Relaxed structures: Ti3Cu4

A uniaxial stress strained Ti3Cu4 along [001]. Positive strain is tensile. The atoms and the rest of the lattice relaxed, so that the only stress is the imposed one.

Ti3Cu4 (I4/mmm), spin-polarized, relaxed in r2SCAN (VASP):
{"group": "I4/mmm", "cell": {"a": 3.115, "c": 19.836}, "sites": [["Cu", "4e", 0, 0, 0.1343], ["Cu", "4e", 0, 0, 0.4292], ["Ti", "2a", 0, 0, 0], ["Ti", "4e", 0, 0, 0.2928]]}

Ti3Cu4 (I4/mmm), -0.8% uniaxial strain along [001], spin-polarized, relaxed in r2SCAN (VASP):
{"group": "I4/mmm", "cell": {"a": 3.124, "c": 19.678}, "sites": [["Cu", "4e", 0, 0, 0.1344], ["Cu", "4e", 0, 0, 0.4294], ["Ti", "2a", 0, 0, 0], ["Ti", "4e", 0, 0, 0.2929]]}

Ti3Cu4 (I4/mmm), -0.8% uniaxial strain along [001], spin-polarized, relaxed in PBEsol (VASP):
{"group": "I4/mmm", "cell": {"a": 3.107, "c": 19.478}, "sites": [["Cu", "4e", 0, 0, 0.1347], ["Cu", "4e", 0, 0, 0.4298], ["Ti", "2a", 0, 0, 0], ["Ti", "4e", 0, 0, 0.2927]]}

Ti3Cu4 (I4/mmm), -1.6% uniaxial strain along [001], spin-polarized, relaxed in r2SCAN (VASP):
{"group": "I4/mmm", "cell": {"a": 3.132, "c": 19.52}, "sites": [["Cu", "4e", 0, 0, 0.1345], ["Cu", "4e", 0, 0, 0.4296], ["Ti", "2a", 0, 0, 0], ["Ti", "4e", 0, 0, 0.2929]]}

Ti3Cu4 (I4/mmm), -1.6% uniaxial strain along [001], spin-polarized, relaxed in PBEsol (VASP):
{"group": "I4/mmm", "cell": {"a": 3.116, "c": 19.321}, "sites": [["Cu", "4e", 0, 0, 0.1349], ["Cu", "4e", 0, 0, 0.4299], ["Ti", "2a", 0, 0, 0], ["Ti", "4e", 0, 0, 0.2927]]}

Ti3Cu4 (I4/mmm), -2.4% uniaxial strain along [001], spin-polarized, relaxed in r2SCAN (VASP):
{"group": "I4/mmm", "cell": {"a": 3.141, "c": 19.361}, "sites": [["Cu", "4e", 0, 0, 0.1347], ["Cu", "4e", 0, 0, 0.4297], ["Ti", "2a", 0, 0, 0], ["Ti", "4e", 0, 0, 0.2929]]}

Ti3Cu4 (I4/mmm), -2.4% uniaxial strain along [001], spin-polarized, relaxed in PBEsol (VASP):
{"group": "I4/mmm", "cell": {"a": 3.125, "c": 19.164}, "sites": [["Cu", "4e", 0, 0, 0.1351], ["Cu", "4e", 0, 0, 0.43], ["Ti", "2a", 0, 0, 0], ["Ti", "4e", 0, 0, 0.2927]]}

Ti3Cu4 (I4/mmm), -2.4% uniaxial strain along [001], other dimensions held, spin-polarized, relaxed in r2SCAN (VASP):
{"group": "I4/mmm", "cell": {"a": 3.115, "c": 19.361}, "sites": [["Cu", "4e", 0, 0, 0.1347], ["Cu", "4e", 0, 0, 0.4295], ["Ti", "2a", 0, 0, 0], ["Ti", "4e", 0, 0, 0.2929]]}

Ti3Cu4 (I4/mmm), -2.4% uniaxial strain along [001], other dimensions held, spin-polarized, relaxed in PBEsol (VASP):
{"group": "I4/mmm", "cell": {"a": 3.099, "c": 19.164}, "sites": [["Cu", "4e", 0, 0, 0.135], ["Cu", "4e", 0, 0, 0.4298], ["Ti", "2a", 0, 0, 0], ["Ti", "4e", 0, 0, 0.2927]]}
